Relaxed structures: V5Ru2Fe

Films of V5Ru2Fe with (100) faces were cut to different thicknesses. Each has the bulk's composition, and bare surfaces. Indices refer to the conventional cell of the ordered crystal (I4/mmm). On the tetragonal axes of the simpler crystal in which V and Fe aren't told apart, (100) is of the type {110}. The in-plane lattice was held at the bulk's, and all atoms relaxed.

The (100) surface of V5Ru2Fe (I4/mmm), 4.1 Å film, relaxed in r2SCAN:
16
Lattice="11.8102 0 0 0 4.1525 0 0 0 15.0626" pbc="T T F"
V 5.905 2.076 6.407
V 4.441 0 6.469
V 7.369 0 6.469
V 1.401 0 6.624
V 10.41 0 6.624
Ru 2.944 2.076 6.598
Ru 8.866 2.076 6.598
Fe 0 2.076 6.856
Fe 5.905 0 8.207
V 4.505 2.076 8.439
V 7.306 2.076 8.439
Ru 2.961 0 8.465
Ru 8.849 0 8.465
V 1.464 2.076 8.594
V 10.346 2.076 8.594
V 0 0 8.656

The (100) surface of V5Ru2Fe (I4/mmm), 4.1 Å film, relaxed in PBEsol:
16
Lattice="11.7559 0 0 0 4.1261 0 0 0 15.0626" pbc="T T F"
V 5.878 2.063 6.435
V 4.421 0 6.482
V 7.335 0 6.482
V 1.39 0 6.626
V 10.366 0 6.626
Ru 2.927 2.063 6.6
Ru 8.829 2.063 6.6
Fe 0 2.063 6.834
Fe 5.878 0 8.228
V 4.488 2.063 8.436
V 7.268 2.063 8.436
Ru 2.951 0 8.463
Ru 8.805 0 8.463
V 0 0 8.627
V 1.457 2.063 8.58
V 10.299 2.063 8.58

The (100) surface of V5Ru2Fe (I4/mmm), 6.2 Å film, relaxed in r2SCAN:
24
Lattice="11.8102 0 0 0 4.1525 0 0 0 17.1251" pbc="T T F"
V 1.403 0 6.472
V 4.431 0 6.537
V 7.379 0 6.537
V 10.408 0 6.472
V 5.905 2.076 6.515
Ru 2.945 2.076 6.576
Ru 8.865 2.076 6.576
Fe 0 2.076 6.692
V 0 0 8.563
Ru 2.94 0 8.563
Fe 5.905 0 8.563
Ru 8.87 0 8.563
V 1.42 2.076 8.563
V 4.486 2.076 8.563
V 7.325 2.076 8.563
V 10.39 2.076 8.563
Fe 0 2.076 10.433
Ru 2.945 2.076 10.549
Ru 8.865 2.076 10.549
V 4.431 0 10.588
V 7.379 0 10.588
V 5.905 2.076 10.61
V 1.403 0 10.653
V 10.408 0 10.653

The (100) surface of V5Ru2Fe (I4/mmm), 6.2 Å film, relaxed in PBEsol:
24
Lattice="11.7559 0 0 0 4.1261 0 0 0 17.1251" pbc="T T F"
V 1.399 0 6.495
V 10.357 0 6.495
V 5.878 2.063 6.522
V 4.427 0 6.554
V 7.329 0 6.554
Ru 2.938 2.063 6.586
Ru 8.818 2.063 6.586
Fe 0 2.063 6.693
V 0 0 8.563
Ru 2.915 0 8.563
Fe 5.878 0 8.563
Ru 8.84 0 8.563
V 1.409 2.063 8.563
V 4.468 2.063 8.563
V 7.288 2.063 8.563
V 10.346 2.063 8.563
Fe 0 2.063 10.432
Ru 2.938 2.063 10.539
Ru 8.818 2.063 10.539
V 1.399 0 10.63
V 4.427 0 10.571
V 7.329 0 10.571
V 10.357 0 10.63
V 5.878 2.063 10.603

The (100) surface of V5Ru2Fe (I4/mmm), 8.3 Å film, relaxed in r2SCAN:
32
Lattice="11.8102 0 0 0 4.1525 0 0 0 19.1877" pbc="T T F"
V 1.373 0 6.468
V 4.434 0 6.523
V 7.376 0 6.523
V 10.437 0 6.468
V 5.905 2.076 6.533
Ru 2.905 2.076 6.573
Ru 8.905 2.076 6.573
Fe 0 2.076 6.69
Fe 5.905 0 8.516
V 1.433 2.076 8.533
V 4.495 2.076 8.503
V 7.315 2.076 8.503
V 10.378 2.076 8.533
V 0 0 8.57
Ru 2.967 0 8.572
Ru 8.844 0 8.572
Ru 2.938 2.076 10.616
V 5.905 2.076 10.618
Ru 8.872 2.076 10.616
V 1.41 0 10.685
V 4.473 0 10.655
V 7.338 0 10.655
V 10.4 0 10.685
Fe 0 2.076 10.672
Fe 5.905 0 12.498
Ru 3 0 12.615
Ru 8.81 0 12.615
V 0 0 12.655
V 1.471 2.076 12.664
V 4.532 2.076 12.719
V 7.279 2.076 12.719
V 10.339 2.076 12.664

The (100) surface of V5Ru2Fe (I4/mmm), 8.3 Å film, relaxed in PBEsol:
32
Lattice="11.7559 0 0 0 4.1261 0 0 0 19.1877" pbc="T T F"
V 1.371 0 6.503
V 4.424 0 6.545
V 7.332 0 6.545
V 10.385 0 6.503
V 5.878 2.063 6.529
Ru 2.9 2.063 6.585
Ru 8.856 2.063 6.585
Fe 0 2.063 6.697
Fe 5.878 0 8.514
V 1.42 2.063 8.544
V 4.476 2.063 8.511
V 7.28 2.063 8.511
V 10.336 2.063 8.544
V 0 0 8.585
Ru 2.945 0 8.581
Ru 8.811 0 8.581
V 4.458 0 10.644
V 7.298 0 10.644
Ru 2.933 2.063 10.607
V 5.878 2.063 10.603
Ru 8.823 2.063 10.607
V 1.402 0 10.677
V 10.354 0 10.677
Fe 0 2.063 10.673
Fe 5.878 0 12.49
Ru 2.978 0 12.603
Ru 8.778 0 12.603
V 1.454 2.063 12.642
V 10.302 2.063 12.642
V 0 0 12.659
V 4.507 2.063 12.684
V 7.249 2.063 12.684

The (100) surface of V5Ru2Fe (I4/mmm), 10.3 Å film, relaxed in r2SCAN:
40
Lattice="11.8102 0 0 0 4.1525 0 0 0 21.2502" pbc="T T F"
V 1.383 0 6.439
V 10.427 0 6.439
V 4.446 0 6.509
V 7.364 0 6.509
Ru 2.906 2.076 6.577
V 5.905 2.076 6.562
Ru 8.904 2.076 6.577
Fe 0 2.076 6.684
Fe 5.905 0 8.525
V 1.432 2.076 8.519
V 4.493 2.076 8.51
V 7.317 2.076 8.51
V 10.379 2.076 8.519
V 0 0 8.554
Ru 2.966 0 8.559
Ru 8.844 0 8.559
V 1.412 0 10.625
V 4.48 0 10.625
V 7.33 0 10.625
V 10.398 0 10.625
Fe 0 2.076 10.625
Ru 2.931 2.076 10.625
V 5.905 2.076 10.625
Ru 8.879 2.076 10.625
V 0 0 12.696
Ru 2.966 0 12.691
Fe 5.905 0 12.726
Ru 8.844 0 12.691
V 1.432 2.076 12.731
V 4.493 2.076 12.74
V 7.317 2.076 12.74
V 10.379 2.076 12.731
Fe 0 2.076 14.566
V 4.446 0 14.741
V 7.364 0 14.741
Ru 2.906 2.076 14.673
V 5.905 2.076 14.688
Ru 8.904 2.076 14.673
V 1.383 0 14.812
V 10.427 0 14.812

The (100) surface of V5Ru2Fe (I4/mmm), 10.3 Å film, relaxed in PBEsol:
40
Lattice="11.7559 0 0 0 4.1261 0 0 0 21.2502" pbc="T T F"
V 1.376 0 6.481
V 4.433 0 6.546
V 7.323 0 6.546
V 10.38 0 6.481
Ru 2.897 2.063 6.595
V 5.878 2.063 6.575
Ru 8.859 2.063 6.595
Fe 0 2.063 6.695
Fe 5.878 0 8.536
V 1.42 2.063 8.536
V 4.475 2.063 8.528
V 7.281 2.063 8.528
V 10.336 2.063 8.536
V 0 0 8.568
Ru 2.946 0 8.573
Ru 8.81 0 8.573
V 1.398 0 10.625
V 4.464 0 10.625
V 7.292 0 10.625
V 10.358 0 10.625
Fe 0 2.063 10.625
Ru 2.926 2.063 10.625
V 5.878 2.063 10.625
Ru 8.83 2.063 10.625
V 0 0 12.682
Ru 2.946 0 12.677
Fe 5.878 0 12.715
Ru 8.81 0 12.677
V 1.42 2.063 12.715
V 4.475 2.063 12.722
V 7.281 2.063 12.722
V 10.336 2.063 12.715
Fe 0 2.063 14.555
V 4.433 0 14.704
V 7.323 0 14.704
Ru 2.897 2.063 14.655
V 5.878 2.063 14.675
Ru 8.859 2.063 14.655
V 1.376 0 14.769
V 10.38 0 14.769
